Relaxed structures: LiTaO3

The amount of Bi in LiTaO3 was varied, by putting it in place of one Li atom in cells of 40 and 20 atoms. In each cell the atoms and the lattice relaxed.

LiTaO3 (R3c), relaxed in BEEF-vdW (VASP):
{"group": "R3c", "cell": {"a": 5.178, "c": 13.976}, "sites": [["Li", "6a", 0, 0, 0.4982], ["O", "18b", 0.0091, 0.3785, 0.045], ["Ta", "6a", 0, 0, 0.2797]]}

Bi substituting for Li in LiTaO3 (R3c), 12.5% Bi, spin-polarized, relaxed in r2SCAN (our DFT code):
{"group": "R3", "cell": {"a": 10.564, "c": 13.778}, "sites": [["Bi", "3a", 0, 0, 0.0239], ["Li", "3a", 0, 0, 0.4906], ["Li", "9b", 0.0028, 0.5065, 0.0049], ["Li", "9b", 0.1605, 0.8263, 0.8415], ["O", "9b", 0.0248, 0.3557, 0.7057], ["O", "9b", 0.0258, 0.8601, 0.7122], ["O", "9b", 0.0273, 0.1676, 0.1969], ["O", "9b", 0.0369, 0.6729, 0.2091], ["O", "9b", 0.1221, 0.6713, 0.7087], ["O", "9b", 0.1485, 0.4804, 0.2059], ["O", "9b", 0.1595, 0.1363, 0.3693], ["O", "9b", 0.1628, 0.0283, 0.8834], ["Ta", "3a", 0, 0, 0.2779], ["Ta", "3a", 0, 0, 0.7885], ["Ta", "9b", 0.0141, 0.5075, 0.286], ["Ta", "9b", 0.1702, 0.3457, 0.117]]}

Bi substituting for Li in LiTaO3 (R3c), 12.5% Bi, spin-polarized, relaxed in PBEsol (our DFT code):
{"group": "R3", "cell": {"a": 10.565, "c": 13.746}, "sites": [["Bi", "3a", 0, 0, 0.0257], ["Li", "3a", 0, 0, 0.4909], ["Li", "9b", 0.0018, 0.5065, 0.0055], ["Li", "9b", 0.1595, 0.8261, 0.8419], ["O", "9b", 0.0248, 0.3559, 0.7053], ["O", "9b", 0.0268, 0.8609, 0.7127], ["O", "9b", 0.0273, 0.1671, 0.1958], ["O", "9b", 0.0379, 0.6731, 0.209], ["O", "9b", 0.1216, 0.6711, 0.7085], ["O", "9b", 0.148, 0.48, 0.2055], ["O", "9b", 0.1597, 0.1358, 0.3685], ["O", "9b", 0.1632, 0.0288, 0.8835], ["Ta", "3a", 0, 0, 0.2775], ["Ta", "3a", 0, 0, 0.79], ["Ta", "9b", 0.014, 0.5072, 0.2866], ["Ta", "9b", 0.1702, 0.3458, 0.117]]}

Bi substituting for Li in LiTaO3 (R3c), 12.5% Bi, spin-polarized, relaxed in BEEF-vdW (VASP):
{"group": "R3", "cell": {"a": 10.635, "c": 13.941}, "sites": [["Bi", "3a", 0, 0, 0.0227], ["Li", "3a", 0, 0, 0.4903], ["Li", "9b", 0.003, 0.5065, 0.0067], ["Li", "9b", 0.161, 0.8262, 0.8419], ["O", "9b", 0.0232, 0.3547, 0.7055], ["O", "9b", 0.024, 0.8591, 0.7115], ["O", "9b", 0.0255, 0.1671, 0.1971], ["O", "9b", 0.0355, 0.6728, 0.2092], ["O", "9b", 0.1223, 0.6716, 0.7092], ["O", "9b", 0.1493, 0.4816, 0.2054], ["O", "9b", 0.1595, 0.1374, 0.3696], ["O", "9b", 0.1637, 0.0269, 0.8825], ["Ta", "3a", 0, 0, 0.2775], ["Ta", "3a", 0, 0, 0.7881], ["Ta", "9b", 0.0145, 0.508, 0.2859], ["Ta", "9b", 0.1702, 0.3461, 0.117]]}

Bi substituting for Li in LiTaO3 (R3c), 12.5% Bi, spin-polarized, relaxed in r2SCAN+D3(BJ)-ATM (our DFT code):
{"group": "R3", "cell": {"a": 10.534, "c": 13.751}, "sites": [["Bi", "3a", 0, 0, 0.0239], ["Li", "3a", 0, 0, 0.4905], ["Li", "9b", 0.0026, 0.5062, 0.0052], ["Li", "9b", 0.1604, 0.8269, 0.8416], ["O", "9b", 0.0239, 0.3548, 0.7056], ["O", "9b", 0.0248, 0.8591, 0.7123], ["O", "9b", 0.0265, 0.1676, 0.1967], ["O", "9b", 0.0361, 0.6731, 0.2091], ["O", "9b", 0.1222, 0.6713, 0.7086], ["O", "9b", 0.1498, 0.4815, 0.2058], ["O", "9b", 0.1592, 0.1371, 0.3692], ["O", "9b", 0.1629, 0.0272, 0.8835], ["Ta", "3a", 0, 0, 0.2778], ["Ta", "3a", 0, 0, 0.7886], ["Ta", "9b", 0.0144, 0.5077, 0.2861], ["Ta", "9b", 0.1705, 0.346, 0.117]]}

Bi substituting for Li in LiTaO3 (R3c), 25% Bi, relaxed in r2SCAN (our DFT code):
20
Lattice="-5.2177 0 0 2.6088 -4.5187 0 2.6088 -1.5062 9.6197" pbc="T T T"
Bi 2.609 -4.519 0.491
O -0.239 -4.544 0.569
O 1.445 -2.453 0.569
O -1.207 -2.04 0.569
Ta 0 -3.012 1.84
Li -2.609 -1.506 2.533
O 0.997 -4.275 3.055
O -1.592 -3.244 3.055
O 0.595 -1.518 3.055
Ta 2.609 -4.519 4.197
Li 0 -3.012 4.931
O -1.016 -4.713 5.379
O 1.98 -3.042 5.379
O -0.964 -1.283 5.379
Ta -2.609 -1.506 6.439
Li 2.609 -4.519 7.178
O 0.603 -4.53 7.659
O -1.616 -2.775 7.659
O 1.013 -1.732 7.659
Ta 0 -3.012 8.765

Bi substituting for Li in LiTaO3 (R3c), 25% Bi, relaxed in PBEsol (our DFT code):
20
Lattice="-5.2183 0 0 2.6091 -4.5192 0 2.6091 -1.5064 9.5896" pbc="T T T"
Bi 2.609 -4.519 0.479
O -0.246 -4.544 0.566
O 1.45 -2.46 0.566
O -1.203 -2.034 0.566
Ta 0 -3.013 1.839
Li -2.609 -1.506 2.493
O 1.008 -4.272 3.028
O -1.595 -3.256 3.028
O 0.587 -1.51 3.028
Ta 2.609 -4.519 4.187
Li 0 -3.013 4.945
O -1.016 -4.713 5.362
O 1.981 -3.043 5.362
O -0.964 -1.282 5.362
Ta -2.609 -1.506 6.423
Li 2.609 -4.519 7.162
O 0.593 -4.538 7.648
O -1.617 -2.764 7.648
O 1.024 -1.737 7.648
Ta 0 -3.013 8.75

Bi substituting for Li in LiTaO3 (R3c), 25% Bi, relaxed in BEEF-vdW (VASP):
20
Lattice="-5.2738 0 0 2.6369 -4.5672 0 2.6369 -1.5224 9.6896" pbc="T T T"
Bi 2.637 -4.567 0.487
O -0.256 -4.592 0.573
O 1.468 -2.493 0.573
O -1.212 -2.049 0.573
Ta 0 -3.045 1.855
Li -2.637 -1.522 2.555
O 1.013 -4.331 3.061
O -1.62 -3.279 3.061
O 0.607 -1.525 3.061
Ta 2.637 -4.567 4.228
Li 0 -3.045 4.987
O -1.02 -4.758 5.413
O 1.994 -3.072 5.413
O -0.974 -1.305 5.413
Ta -2.637 -1.522 6.482
Li 2.637 -4.567 7.255
O 0.614 -4.584 7.723
O -1.64 -2.808 7.723
O 1.025 -1.743 7.723
Ta 0 -3.045 8.831

Bi substituting for Li in LiTaO3 (R3c), 25% Bi, relaxed in r2SCAN+D3(BJ)-ATM (our DFT code):
20
Lattice="-5.2023 0 0 2.6011 -4.5053 0 2.6011 -1.5018 9.609" pbc="T T T"
Bi 2.601 -4.505 0.491
O -0.233 -4.53 0.565
O 1.438 -2.442 0.565
O -1.205 -2.039 0.565
Ta 0 -3.004 1.836
Li -2.601 -1.502 2.557
O 0.987 -4.27 3.055
O -1.591 -3.226 3.055
O 0.603 -1.515 3.055
Ta 2.601 -4.505 4.194
Li 0 -3.004 4.909
O -1.009 -4.691 5.372
O 1.966 -3.033 5.372
O -0.957 -1.286 5.372
Ta -2.601 -1.502 6.432
Li 2.601 -4.505 7.17
O 0.61 -4.518 7.649
O -1.616 -2.775 7.649
O 1.006 -1.718 7.649
Ta 0 -3.004 8.753
